Relaxed structures: Au3Cu5Sn8

One point defect at a time was put into Au3Cu5Sn8: Cu vacancy (site 4 of 5); Sn vacancy (site 6 of 8); Au vacancy (site 1 of 3). The perfect cell has 48 atoms. Its lattice was held, and the atoms relaxed.

Au3Cu5Sn8 (P3m1), relaxed in r2SCAN:
{"group": "P3m1", "cell": {"a": 4.224, "c": 20.9}, "sites": [["Au", "1a", 0, 0, 0.1149], ["Au", "1a", 0, 0, 0.2534], ["Au", "1a", 0, 0, 0.5068], ["Cu", "1a", 0, 0, 0.38], ["Cu", "1a", 0, 0, 0.634], ["Cu", "1a", 0, 0, 0.752], ["Cu", "1a", 0, 0, 0.8706], ["Cu", "1a", 0, 0, 0.9884], ["Sn", "1b", "1/3", "2/3", 0.0458], ["Sn", "1b", "1/3", "2/3", 0.3219], ["Sn", "1b", "1/3", "2/3", 0.5763], ["Sn", "1b", "1/3", "2/3", 0.8114], ["Sn", "1c", "2/3", "1/3", 0.1841], ["Sn", "1c", "2/3", "1/3", 0.438], ["Sn", "1c", "2/3", "1/3", 0.6935], ["Sn", "1c", "2/3", "1/3", 0.929]]}

Au3Cu5Sn8 (P3m1), relaxed in PBEsol:
{"group": "P3m1", "cell": {"a": 4.204, "c": 20.738}, "sites": [["Au", "1a", 0, 0, 0.4932], ["Au", "1a", 0, 0, 0.7468], ["Au", "1a", 0, 0, 0.8849], ["Cu", "1a", 0, 0, 0.0114], ["Cu", "1a", 0, 0, 0.1294], ["Cu", "1a", 0, 0, 0.248], ["Cu", "1a", 0, 0, 0.3661], ["Cu", "1a", 0, 0, 0.6202], ["Sn", "1b", "1/3", "2/3", 0.1886], ["Sn", "1b", "1/3", "2/3", 0.4238], ["Sn", "1b", "1/3", "2/3", 0.6783], ["Sn", "1b", "1/3", "2/3", 0.954], ["Sn", "1c", "2/3", "1/3", 0.071], ["Sn", "1c", "2/3", "1/3", 0.3064], ["Sn", "1c", "2/3", "1/3", 0.5619], ["Sn", "1c", "2/3", "1/3", 0.816]]}

A neutral Cu vacancy (site 4 of 5) in Au3Cu5Sn8 (P3m1), 48-atom cell, relaxed in r2SCAN:
{"group": "P31m", "cell": {"a": 7.315, "c": 20.9}, "sites": [["Au", "1a", 0, 0, 0.4921], ["Au", "1a", 0, 0, 0.7462], ["Au", "1a", 0, 0, 0.8853], ["Au", "2b", "1/3", "2/3", 0.4921], ["Au", "2b", "1/3", "2/3", 0.7463], ["Au", "2b", "1/3", "2/3", 0.8851], ["Cu", "1a", 0, 0, 0.012], ["Cu", "1a", 0, 0, 0.1298], ["Cu", "1a", 0, 0, 0.2498], ["Cu", "1a", 0, 0, 0.6201], ["Cu", "2b", "1/3", "2/3", 0.0119], ["Cu", "2b", "1/3", "2/3", 0.13], ["Cu", "2b", "1/3", "2/3", 0.2484], ["Cu", "2b", "1/3", "2/3", 0.3661], ["Cu", "2b", "1/3", "2/3", 0.6194], ["Sn", "3c", 0, 0.3251, 0.3078], ["Sn", "3c", 0, 0.3331, 0.8159], ["Sn", "3c", 0, 0.3332, 0.5608], ["Sn", "3c", 0, 0.3335, 0.0715], ["Sn", "3c", 0, 0.6664, 0.6775], ["Sn", "3c", 0, 0.6665, 0.9543], ["Sn", "3c", 0, 0.6668, 0.1905], ["Sn", "3c", 0, 0.68, 0.4218]]}

A neutral Cu vacancy (site 4 of 5) in Au3Cu5Sn8 (P3m1), 48-atom cell, relaxed in PBEsol:
{"group": "P31m", "cell": {"a": 7.281, "c": 20.738}, "sites": [["Au", "1a", 0, 0, 0.4922], ["Au", "1a", 0, 0, 0.7464], ["Au", "1a", 0, 0, 0.885], ["Au", "2b", "1/3", "2/3", 0.4921], ["Au", "2b", "1/3", "2/3", 0.7464], ["Au", "2b", "1/3", "2/3", 0.8849], ["Cu", "1a", 0, 0, 0.0118], ["Cu", "1a", 0, 0, 0.1299], ["Cu", "1a", 0, 0, 0.2501], ["Cu", "1a", 0, 0, 0.6201], ["Cu", "2b", "1/3", "2/3", 0.0117], ["Cu", "2b", "1/3", "2/3", 0.13], ["Cu", "2b", "1/3", "2/3", 0.2485], ["Cu", "2b", "1/3", "2/3", 0.3662], ["Cu", "2b", "1/3", "2/3", 0.6195], ["Sn", "3c", 0, 0.3249, 0.308], ["Sn", "3c", 0, 0.3331, 0.8159], ["Sn", "3c", 0, 0.3333, 0.5605], ["Sn", "3c", 0, 0.3334, 0.0716], ["Sn", "3c", 0, 0.6664, 0.6777], ["Sn", "3c", 0, 0.6665, 0.9542], ["Sn", "3c", 0, 0.6668, 0.1904], ["Sn", "3c", 0, 0.6801, 0.4217]]}

A neutral Sn vacancy (site 6 of 8) in Au3Cu5Sn8 (P3m1), 48-atom cell, relaxed in r2SCAN:
{"group": "P31m", "cell": {"a": 7.315, "c": 20.9}, "sites": [["Au", "3c", 0, 0.3284, 0.7444], ["Au", "3c", 0, 0.3407, 0.4945], ["Au", "3c", 0, 0.3412, 0.8838], ["Cu", "3c", 0, 0.3312, 0.011], ["Cu", "3c", 0, 0.3318, 0.3668], ["Cu", "3c", 0, 0.3333, 0.1294], ["Cu", "3c", 0, 0.334, 0.2482], ["Cu", "3c", 0, 0.3356, 0.6205], ["Sn", "1a", 0, 0, 0.1889], ["Sn", "1a", 0, 0, 0.4274], ["Sn", "1a", 0, 0, 0.9494], ["Sn", "2b", "1/3", "2/3", 0.1888], ["Sn", "2b", "1/3", "2/3", 0.4252], ["Sn", "2b", "1/3", "2/3", 0.6788], ["Sn", "2b", "1/3", "2/3", 0.9533], ["Sn", "3c", 0, 0.6669, 0.0705], ["Sn", "3c", 0, 0.667, 0.3073], ["Sn", "3c", 0, 0.6728, 0.8132], ["Sn", "3c", 0, 0.6735, 0.565]]}

A neutral Sn vacancy (site 6 of 8) in Au3Cu5Sn8 (P3m1), 48-atom cell, relaxed in PBEsol:
{"group": "P31m", "cell": {"a": 7.281, "c": 20.738}, "sites": [["Au", "3c", 0, 0.3278, 0.7446], ["Au", "3c", 0, 0.3406, 0.8835], ["Au", "3c", 0, 0.3406, 0.4946], ["Cu", "3c", 0, 0.3311, 0.0108], ["Cu", "3c", 0, 0.3315, 0.3669], ["Cu", "3c", 0, 0.3333, 0.1293], ["Cu", "3c", 0, 0.334, 0.2482], ["Cu", "3c", 0, 0.335, 0.6208], ["Sn", "1a", 0, 0, 0.1889], ["Sn", "1a", 0, 0, 0.4277], ["Sn", "1a", 0, 0, 0.9495], ["Sn", "2b", "1/3", "2/3", 0.1888], ["Sn", "2b", "1/3", "2/3", 0.4252], ["Sn", "2b", "1/3", "2/3", 0.6791], ["Sn", "2b", "1/3", "2/3", 0.953], ["Sn", "3c", 0, 0.6669, 0.0704], ["Sn", "3c", 0, 0.667, 0.3073], ["Sn", "3c", 0, 0.6716, 0.8131], ["Sn", "3c", 0, 0.6733, 0.5651]]}

A neutral Au vacancy (site 1 of 3) in Au3Cu5Sn8 (P3m1), 48-atom cell, relaxed in r2SCAN:
{"group": "P31m", "cell": {"a": 7.315, "c": 20.9}, "sites": [["Au", "1a", 0, 0, 0.7447], ["Au", "1a", 0, 0, 0.8839], ["Au", "2b", "1/3", "2/3", 0.4933], ["Au", "2b", "1/3", "2/3", 0.7454], ["Au", "2b", "1/3", "2/3", 0.8849], ["Cu", "1a", 0, 0, 0.0118], ["Cu", "1a", 0, 0, 0.1306], ["Cu", "1a", 0, 0, 0.2493], ["Cu", "1a", 0, 0, 0.3688], ["Cu", "1a", 0, 0, 0.617], ["Cu", "2b", "1/3", "2/3", 0.0117], ["Cu", "2b", "1/3", "2/3", 0.1299], ["Cu", "2b", "1/3", "2/3", 0.249], ["Cu", "2b", "1/3", "2/3", 0.3672], ["Cu", "2b", "1/3", "2/3", 0.6189], ["Sn", "3c", 0, 0.3172, 0.5576], ["Sn", "3c", 0, 0.333, 0.0715], ["Sn", "3c", 0, 0.3339, 0.815], ["Sn", "3c", 0, 0.3347, 0.3091], ["Sn", "3c", 0, 0.6648, 0.6754], ["Sn", "3c", 0, 0.6663, 0.19], ["Sn", "3c", 0, 0.6675, 0.9536], ["Sn", "3c", 0, 0.6819, 0.4277]]}

A neutral Au vacancy (site 1 of 3) in Au3Cu5Sn8 (P3m1), 48-atom cell, relaxed in PBEsol:
{"group": "P31m", "cell": {"a": 7.281, "c": 20.738}, "sites": [["Au", "1a", 0, 0, 0.7451], ["Au", "1a", 0, 0, 0.8838], ["Au", "2b", "1/3", "2/3", 0.4935], ["Au", "2b", "1/3", "2/3", 0.7455], ["Au", "2b", "1/3", "2/3", 0.8846], ["Cu", "1a", 0, 0, 0.0116], ["Cu", "1a", 0, 0, 0.1304], ["Cu", "1a", 0, 0, 0.2492], ["Cu", "1a", 0, 0, 0.3686], ["Cu", "1a", 0, 0, 0.6176], ["Cu", "2b", "1/3", "2/3", 0.0115], ["Cu", "2b", "1/3", "2/3", 0.1299], ["Cu", "2b", "1/3", "2/3", 0.2492], ["Cu", "2b", "1/3", "2/3", 0.3676], ["Cu", "2b", "1/3", "2/3", 0.6188], ["Sn", "3c", 0, 0.3148, 0.5567], ["Sn", "3c", 0, 0.3331, 0.0715], ["Sn", "3c", 0, 0.3338, 0.8149], ["Sn", "3c", 0, 0.3348, 0.3092], ["Sn", "3c", 0, 0.6648, 0.6756], ["Sn", "3c", 0, 0.6664, 0.1901], ["Sn", "3c", 0, 0.6673, 0.9534], ["Sn", "3c", 0, 0.6837, 0.4285]]}
